Relaxed structures: GeSiO4

Films of GeSiO4 with (100) faces were cut to different thicknesses. Each has the bulk's composition, and bare surfaces. Indices refer to the conventional cell of the ordered crystal (C2). On the tetragonal axes of the simpler crystal in which Si and Ge aren't told apart, (100) is of the type {101}. The in-plane lattice was held at the bulk's, and all atoms relaxed.

GeSiO4 (C2), relaxed in PBE (Quantum ESPRESSO):
{"group": "C2", "cell": {"a": 9.014, "b": 5.038, "c": 9.037, "beta": 112.2}, "sites": [["Ge", "4c", 0.0683, 0.4364, 0.1928], ["O", "2a", 0, 0.3011, 0], ["O", "2b", 0, 0.8252, 0.5], ["O", "4c", 0.0582, 0.6963, 0.8024], ["O", "4c", 0.0679, 0.1763, 0.3207], ["O", "4c", 0.2373, 0.064, 0.7454], ["Si", "4c", 0.0567, 0.9389, 0.6821]]}

The (100) surface of GeSiO4 (C2), 4.2 Å film, relaxed in PBE (Quantum ESPRESSO):
12
Lattice="5.038 0 0 0 9.0368 0 0 0 16.9665" pbc="T T F"
O 3.291 0.827 7.252
O 3.291 4.808 7.252
O 0.964 0.295 8.483
Si 2.254 1.275 8.483
O 1.762 2.818 8.483
Si 2.254 4.36 8.483
O 0.964 5.34 8.483
Ge 4.316 5.638 8.483
O 4.011 7.336 8.483
Ge 4.316 9.034 8.483
O 3.291 0.827 9.714
O 3.291 4.808 9.714
